Relaxed structures: InGa3P2As2

In InGa3P2As2, one As atom in 12 (site 1 of 4) was replaced by Sn or Sb. All runs used one cell of 48 atoms, in which the atoms and the lattice relaxed.

InGa3P2As2 (R3m), relaxed in PBEsol (our DFT code):
{"group": "R3m", "cell": {"a": 3.991, "c": 78.783}, "sites": [["As", "3a", 0, 0, 0.3473], ["As", "3a", 0, 0, 0.5923], ["As", "3a", 0, 0, 0.8451], ["As", "3a", 0, 0, 0.9671], ["Ga", "3a", 0, 0, 0.1233], ["Ga", "3a", 0, 0, 0.2484], ["Ga", "3a", 0, 0, 0.3782], ["Ga", "3a", 0, 0, 0.6233], ["Ga", "3a", 0, 0, 0.7508], ["Ga", "3a", 0, 0, 0.876], ["In", "3a", 0, 0, 0.0004], ["In", "3a", 0, 0, 0.4981], ["P", "3a", 0, 0, 0.0934], ["P", "3a", 0, 0, 0.2185], ["P", "3a", 0, 0, 0.4659], ["P", "3a", 0, 0, 0.7208]]}

InGa3P2As2 (R3m), relaxed in r2SCAN+D3(BJ) (our DFT code):
{"group": "R3m", "cell": {"a": 3.982, "c": 78.644}, "sites": [["As", "3a", 0, 0, 0.0328], ["As", "3a", 0, 0, 0.1547], ["As", "3a", 0, 0, 0.4076], ["As", "3a", 0, 0, 0.6526], ["Ga", "3a", 0, 0, 0.1239], ["Ga", "3a", 0, 0, 0.2492], ["Ga", "3a", 0, 0, 0.3766], ["Ga", "3a", 0, 0, 0.6217], ["Ga", "3a", 0, 0, 0.7514], ["Ga", "3a", 0, 0, 0.8766], ["In", "3a", 0, 0, 0.5017], ["In", "3a", 0, 0, 0.9996], ["P", "3a", 0, 0, 0.2792], ["P", "3a", 0, 0, 0.534], ["P", "3a", 0, 0, 0.7813], ["P", "3a", 0, 0, 0.9066]]}

InGa3P2As2 (R3m), relaxed in HSE06 (our DFT code):
{"group": "R3m", "cell": {"a": 4.01, "c": 79.092}, "sites": [["As", "3a", 0, 0, 0.0328], ["As", "3a", 0, 0, 0.1549], ["As", "3a", 0, 0, 0.4076], ["As", "3a", 0, 0, 0.6527], ["Ga", "3a", 0, 0, 0.124], ["Ga", "3a", 0, 0, 0.2492], ["Ga", "3a", 0, 0, 0.3766], ["Ga", "3a", 0, 0, 0.6218], ["Ga", "3a", 0, 0, 0.7514], ["Ga", "3a", 0, 0, 0.8766], ["In", "3a", 0, 0, 0.5017], ["In", "3a", 0, 0, 0.9995], ["P", "3a", 0, 0, 0.2792], ["P", "3a", 0, 0, 0.5339], ["P", "3a", 0, 0, 0.7814], ["P", "3a", 0, 0, 0.9066]]}

Sn substituting for As (site 1 of 4) in InGa3P2As2 (R3m), 1 in 12, spin-polarized, relaxed in r2SCAN (our DFT code):
48
Lattice="-0.0013 -6.9412 0 6.0106 3.4718 0 -2.0035 1.1567 26.5191" pbc="T T T"
As 2.003 -3.469 2.62
Sn 0 0 2.569
As 4.006 0 2.62
Ga 0.002 -4.55 3.514
Ga 2.073 -1.197 3.516
Ga 3.941 2.273 3.514
As -0.002 -4.603 5.967
As 2.023 -1.168 5.967
As 3.985 2.303 5.967
Ga -0.001 -2.301 6.796
Ga 4.017 -2.319 6.795
Ga 1.992 1.152 6.796
P -0.001 -2.305 9.165
P 4.013 -2.317 9.164
P 1.996 1.154 9.165
Ga 2.002 -3.47 9.884
Ga -0.001 0 9.904
Ga 4.006 0.001 9.884
As 2.002 -3.469 12.329
As -0.002 0.001 12.343
As 4.006 0 12.329
In 0 -4.623 13.414
In 2.005 -1.158 13.414
In 4.004 2.312 13.414
P 0 -4.626 15.961
P 2.003 -1.156 15.961
P 4.006 2.313 15.961
Ga -0.001 -2.313 16.701
Ga 4.006 -2.313 16.694
Ga 2.003 1.157 16.701
P 0 -2.313 19.065
P 4.007 -2.313 19.055
P 2.003 1.157 19.065
Ga 2.007 -3.468 19.799
Ga -0.004 0.002 19.799
Ga 4.007 -0.004 19.799
P 2.012 -3.465 22.163
P -0.01 0.006 22.163
P 4.007 -0.01 22.163
Ga 0.016 -4.618 22.895
Ga 1.987 -1.147 22.896
Ga 4.007 2.295 22.895
As 0.02 -4.614 25.333
As 1.981 -1.143 25.333
As 4.006 2.29 25.333
In 4.006 -2.313 26.373
In -0.001 -2.313 26.483
In 2.003 1.157 26.483

Sn substituting for As (site 1 of 4) in InGa3P2As2 (R3m), 1 in 12, spin-polarized, relaxed in PBEsol (our DFT code):
48
Lattice="-0.0003 -6.9192 -0.0002 5.9921 3.4598 -0.0002 -1.9985 1.1538 26.454" pbc="T T T"
As 1.997 -3.459 2.611
Sn 0 0 2.562
As 3.994 0 2.611
Ga 0 -4.535 3.5
Ga 2.065 -1.192 3.5
Ga 3.927 2.267 3.5
As -0.001 -4.588 5.95
As 2.017 -1.165 5.95
As 3.973 2.295 5.95
Ga -0.001 -2.292 6.78
Ga 4.006 -2.313 6.78
Ga 1.985 1.147 6.78
P -0.001 -2.297 9.146
P 4.001 -2.31 9.145
P 1.989 1.149 9.146
Ga 1.996 -3.459 9.856
Ga -0.001 0.001 9.88
Ga 3.994 0.001 9.856
As 1.997 -3.458 12.3
As -0.002 0.001 12.318
As 3.994 0 12.3
In 0 -4.607 13.391
In 1.999 -1.154 13.391
In 3.99 2.304 13.391
P 0 -4.611 15.926
P 1.996 -1.153 15.926
P 3.993 2.305 15.926
Ga -0.001 -2.306 16.659
Ga 3.994 -2.306 16.651
Ga 1.997 1.153 16.659
P 0 -2.306 19.019
P 3.995 -2.306 19.007
P 1.997 1.153 19.019
Ga 2.001 -3.457 19.746
Ga -0.005 0.003 19.747
Ga 3.994 -0.005 19.746
P 2.007 -3.453 22.106
P -0.011 0.007 22.107
P 3.994 -0.012 22.106
Ga 0.017 -4.602 22.833
Ga 1.979 -1.143 22.833
Ga 3.994 2.287 22.833
As 0.022 -4.599 25.268
As 1.973 -1.139 25.269
As 3.993 2.28 25.268
In 3.994 -2.306 26.309
In -0.001 -2.306 26.426
In 1.996 1.154 26.426

Sn substituting for As (site 1 of 4) in InGa3P2As2 (R3m), 1 in 12, spin-polarized, relaxed in SOGGA11 (VASP):
48
Lattice="-0.0014 -6.938 -0.0019 6.0078 3.4702 -0.0019 -2.0146 1.1631 26.6806" pbc="T T T"
In 2.015 -3.476 0.014
In 4.017 -0.007 0.014
Sn -0.018 0.01 2.559
As 1.986 -3.456 2.67
As 3.987 0.008 2.67
Ga -0.014 -4.539 3.553
Ga 2.053 -1.186 3.558
Ga 3.924 2.281 3.553
As -0.014 -4.596 6.015
As 2.001 -1.155 6.017
As 3.973 2.31 6.015
Ga 3.998 -2.308 6.845
Ga -0.016 -2.295 6.861
Ga 1.979 1.162 6.861
P -0.004 -2.303 9.232
P 4.007 -2.313 9.219
P 1.993 1.155 9.232
Ga 2.001 -3.466 9.921
Ga -0.004 0.002 9.937
Ga 4.003 0 9.921
As 2.003 -3.467 12.373
As -0.002 0.001 12.386
As 4.004 -0.001 12.373
In 0.002 -4.623 13.523
In 2.004 -1.157 13.523
In 4.004 2.31 13.523
P -0.018 -4.614 16.089
P 1.984 -1.145 16.089
P 3.986 2.322 16.089
Ga -0.019 -2.302 16.811
Ga 3.987 -2.302 16.805
Ga 1.984 1.167 16.811
P -0.007 -2.309 19.186
P 3.998 -2.308 19.171
P 1.996 1.161 19.186
Ga 2 -3.462 19.914
Ga -0.01 0.006 19.916
Ga 3.999 -0.001 19.914
P 2.018 -3.462 22.279
P -0.011 0.007 22.281
P 4.007 -0.017 22.279
Ga 0.023 -4.617 22.987
Ga 1.986 -1.147 22.989
Ga 4.01 2.289 22.987
As 0.051 -4.594 25.431
As 1.95 -1.126 25.432
As 4.004 2.253 25.431
In 4.007 -2.313 26.471

Sn substituting for As (site 1 of 4) in InGa3P2As2 (R3m), 1 in 12, spin-polarized, relaxed in r2SCAN+D3(BJ) (our DFT code):
48
Lattice="-0.0019 -6.9061 0 5.9799 3.4547 0 -1.9928 1.1505 26.406" pbc="T T T"
As 1.993 -3.451 2.611
Sn 0 0 2.559
As 3.985 0 2.611
Ga 0.002 -4.527 3.5
Ga 2.063 -1.191 3.502
Ga 3.922 2.262 3.5
As -0.002 -4.579 5.941
As 2.012 -1.161 5.942
As 3.965 2.291 5.941
Ga -0.002 -2.289 6.767
Ga 3.997 -2.307 6.766
Ga 1.981 1.146 6.767
P -0.002 -2.293 9.126
P 3.992 -2.305 9.125
P 1.985 1.148 9.126
Ga 1.992 -3.452 9.838
Ga 3.985 0.001 9.838
Ga -0.001 0 9.859
As 1.992 -3.451 12.273
As -0.002 0.001 12.288
As 3.985 0.001 12.273
In 0 -4.6 13.361
In 1.995 -1.152 13.361
In 3.983 2.3 13.361
P -0.001 -4.602 15.895
P 1.992 -1.15 15.895
P 3.985 2.302 15.895
Ga -0.001 -2.302 16.63
Ga 3.986 -2.301 16.622
Ga 1.993 1.151 16.63
P 0 -2.302 18.985
P 3.986 -2.301 18.974
P 1.993 1.151 18.985
Ga 1.997 -3.45 19.713
Ga -0.004 0.002 19.714
Ga 3.986 -0.004 19.713
P 2.003 -3.447 22.067
P -0.01 0.006 22.068
P 3.986 -0.011 22.067
Ga 0.016 -4.594 22.795
Ga 1.977 -1.141 22.795
Ga 3.987 2.283 22.795
As 0.021 -4.59 25.221
As 1.968 -1.136 25.222
As 3.985 2.276 25.221
In 3.986 -2.301 26.262
In -0.001 -2.302 26.378
In 1.993 1.152 26.378

Sb substituting for As (site 1 of 4) in InGa3P2As2 (R3m), 1 in 12, relaxed in r2SCAN (our DFT code):
48
Lattice="-0.0001 -6.9565 -0.0001 6.0245 3.4783 -0.0001 -2.0085 1.1596 26.4124" pbc="T T T"
As 2.008 -3.478 2.612
Sb 0 0 2.574
As 4.016 0 2.612
Ga 0 -4.529 3.486
Ga 2.102 -1.214 3.486
Ga 3.922 2.264 3.486
As 0 -4.624 5.933
As 2.02 -1.166 5.933
As 4.005 2.312 5.933
Ga 0 -2.315 6.754
Ga 4.02 -2.321 6.754
Ga 2.005 1.157 6.754
P 0 -2.313 9.118
P 4.021 -2.322 9.117
P 2.003 1.157 9.118
Ga 2.008 -3.478 9.841
Ga 4.016 0 9.841
Ga 0 0 9.853
As 2.008 -3.478 12.279
As -0.001 0 12.289
As 4.016 0 12.279
In 0 -4.635 13.347
In 2.009 -1.16 13.347
In 4.014 2.317 13.347
P 0 -4.637 15.897
P 2.008 -1.159 15.897
P 4.016 2.318 15.897
Ga 0 -2.319 16.631
Ga 4.016 -2.319 16.626
Ga 2.008 1.159 16.631
P 0 -2.318 18.997
P 4.016 -2.319 18.99
P 2.008 1.159 18.997
Ga 2.011 -3.476 19.727
Ga -0.003 0.002 19.727
Ga 4.016 -0.003 19.727
P 2.015 -3.474 22.093
P -0.008 0.005 22.094
P 4.016 -0.008 22.093
Ga 0.013 -4.63 22.82
Ga 1.994 -1.151 22.82
Ga 4.016 2.304 22.82
As 0.03 -4.62 25.259
As 1.977 -1.141 25.259
As 4.016 2.284 25.259
In 4.016 -2.318 26.217
In -0.001 -2.318 26.378
In 2.008 1.16 26.378

Sb substituting for As (site 1 of 4) in InGa3P2As2 (R3m), 1 in 12, relaxed in PBEsol (our DFT code):
48
Lattice="-0.0001 -6.9368 -0.0001 6.0074 3.4685 -0.0001 -2.003 1.1564 26.3377" pbc="T T T"
As 2.003 -3.468 2.599
Sb 0 0 2.561
As 4.005 0 2.599
Ga 0 -4.516 3.474
Ga 2.096 -1.21 3.474
Ga 3.911 2.258 3.474
As 0 -4.612 5.917
As 2.014 -1.163 5.917
As 3.994 2.306 5.917
Ga 0 -2.308 6.739
Ga 4.009 -2.314 6.738
Ga 1.999 1.154 6.739
P 0 -2.307 9.098
P 4.01 -2.315 9.097
P 1.998 1.153 9.098
Ga 2.003 -3.468 9.814
Ga 0 0 9.828
Ga 4.005 0 9.814
As 2.003 -3.468 12.249
As 4.005 0 12.249
As -0.001 0 12.26
In 0.001 -4.621 13.318
In 2.004 -1.157 13.318
In 4.003 2.31 13.318
P 0 -4.623 15.855
P 2.002 -1.156 15.855
P 4.004 2.311 15.855
Ga 0 -2.312 16.581
Ga 4.005 -2.312 16.575
Ga 2.002 1.156 16.581
P -0.001 -2.312 18.944
P 4.005 -2.312 18.935
P 2.002 1.156 18.944
Ga 2.005 -3.466 19.666
Ga -0.004 0.002 19.667
Ga 4.004 -0.003 19.666
P 2.01 -3.463 22.028
P -0.009 0.005 22.029
P 4.004 -0.009 22.028
Ga 0.013 -4.616 22.748
Ga 1.988 -1.148 22.748
Ga 4.004 2.297 22.748
As 0.031 -4.605 25.184
As 1.969 -1.137 25.183
As 4.004 2.276 25.184
In 4.004 -2.312 26.14
In -0.001 -2.312 26.303
In 2.002 1.157 26.303

Sb substituting for As (site 1 of 4) in InGa3P2As2 (R3m), 1 in 12, relaxed in SOGGA11 (VASP):
48
Lattice="0.0005 -6.9608 -0.0018 6.0285 3.48 -0.0018 -2.0217 1.1672 26.5342" pbc="T T T"
In 2.021 -3.487 0.012
In 4.03 -0.007 0.012
Sb -0.014 0.008 2.554
As 1.997 -3.473 2.656
As 4.006 0.007 2.656
Ga -0.013 -4.529 3.523
Ga 2.084 -1.203 3.522
Ga 3.916 2.276 3.523
As -0.016 -4.623 5.967
As 1.999 -1.154 5.966
As 3.995 2.325 5.967
Ga -0.017 -2.309 6.782
Ga 4.003 -2.311 6.778
Ga 1.991 1.169 6.782
P 4.018 -2.32 9.146
P -0.005 -2.313 9.15
P 2.001 1.161 9.15
Ga 2.006 -3.478 9.856
Ga -0.004 0.003 9.867
Ga 4.015 0.001 9.856
As 2.011 -3.48 12.301
As -0.001 0.001 12.31
As 4.019 -0.001 12.301
In 0.002 -4.639 13.428
In 2.01 -1.161 13.428
In 4.018 2.318 13.428
P -0.013 -4.631 15.999
P 1.995 -1.152 16
P 4.004 2.327 15.999
Ga -0.015 -2.311 16.715
Ga 4.005 -2.312 16.708
Ga 1.994 1.169 16.715
P -0.004 -2.318 19.095
P 4.015 -2.318 19.082
P 2.005 1.163 19.095
Ga 2.01 -3.476 19.817
Ga -0.007 0.004 19.819
Ga 4.015 -0.003 19.817
P 2.022 -3.475 22.191
P -0.009 0.005 22.192
P 4.021 -0.014 22.191
Ga 0.018 -4.634 22.902
Ga 1.997 -1.153 22.901
Ga 4.022 2.301 22.902
As 0.059 -4.606 25.342
As 1.949 -1.125 25.342
As 4.018 2.252 25.342
In 4.019 -2.32 26.275

Sb substituting for As (site 1 of 4) in InGa3P2As2 (R3m), 1 in 12, relaxed in r2SCAN+D3(BJ) (our DFT code):
48
Lattice="0 -6.9218 -0.0001 5.9944 3.4609 -0.0001 -1.9985 1.1538 26.2968" pbc="T T T"
As 1.998 -3.461 2.601
Sb 0 0 2.561
As 3.996 0 2.601
Ga 0 -4.506 3.472
Ga 2.092 -1.208 3.472
Ga 3.903 2.253 3.472
As 0 -4.601 5.907
As 2.01 -1.16 5.907
As 3.985 2.301 5.907
Ga 0 -2.303 6.725
Ga 4 -2.309 6.725
Ga 1.994 1.151 6.725
P 0 -2.302 9.078
P 4.001 -2.31 9.078
P 1.993 1.151 9.078
Ga 1.998 -3.461 9.795
Ga 0 0 9.809
Ga 3.996 0 9.795
As 1.998 -3.46 12.223
As -0.001 0 12.233
As 3.996 0 12.223
In 0 -4.612 13.293
In 1.999 -1.154 13.293
In 3.994 2.305 13.293
P 0 -4.613 15.83
P 1.998 -1.153 15.83
P 3.996 2.306 15.83
Ga 0 -2.307 16.558
Ga 3.996 -2.307 16.553
Ga 1.998 1.154 16.558
P 0 -2.307 18.915
P 3.996 -2.307 18.907
P 1.998 1.154 18.915
Ga 2.001 -3.459 19.639
Ga -0.003 0.002 19.64
Ga 3.996 -0.003 19.639
P 2.005 -3.456 21.996
P -0.008 0.005 21.996
P 3.996 -0.009 21.996
Ga 0.013 -4.606 22.717
Ga 1.984 -1.146 22.717
Ga 3.996 2.292 22.717
As 0.032 -4.596 25.145
As 1.965 -1.135 25.145
As 3.996 2.27 25.145
In 3.996 -2.307 26.102
In -0.001 -2.307 26.267
In 1.998 1.154 26.267

Sb substituting for As (site 1 of 4) in InGa3P2As2 (R3m), 1 in 12, relaxed in HSE06 (our DFT code):
48
Lattice="-0.0001 -6.97 0 6.0361 3.485 0 -2.0122 1.1617 26.4443" pbc="T T T"
As 2.012 -3.485 2.607
Sb 0 0 2.574
As 4.024 0 2.607
Ga 0 -4.539 3.485
Ga 2.106 -1.216 3.485
Ga 3.93 2.269 3.485
As 0 -4.633 5.939
As 2.023 -1.168 5.939
As 4.013 2.317 5.939
Ga 0 -2.319 6.762
Ga 4.027 -2.325 6.762
Ga 2.009 1.16 6.762
P 0 -2.318 9.133
P 4.029 -2.326 9.132
P 2.007 1.159 9.133
Ga 2.012 -3.485 9.856
Ga 0 0 9.868
Ga 4.024 0 9.856
As 2.012 -3.485 12.304
As 0 0 12.313
As 4.024 0 12.304
In 0.001 -4.644 13.363
In 2.013 -1.162 13.363
In 4.022 2.322 13.363
P 0 -4.646 15.911
P 2.012 -1.162 15.911
P 4.023 2.323 15.911
Ga 0 -2.323 16.646
Ga 4.024 -2.323 16.642
Ga 2.012 1.162 16.646
P 0 -2.323 19.019
P 4.024 -2.323 19.012
P 2.012 1.162 19.019
Ga 2.015 -3.483 19.749
Ga -0.003 0.002 19.749
Ga 4.024 -0.003 19.749
P 2.019 -3.481 22.122
P -0.007 0.004 22.122
P 4.024 -0.008 22.122
Ga 0.013 -4.639 22.849
Ga 1.999 -1.154 22.849
Ga 4.024 2.308 22.849
As 0.029 -4.63 25.297
As 1.983 -1.145 25.297
As 4.024 2.29 25.297
In 4.024 -2.323 26.251
In 0 -2.323 26.405
In 2.012 1.162 26.405
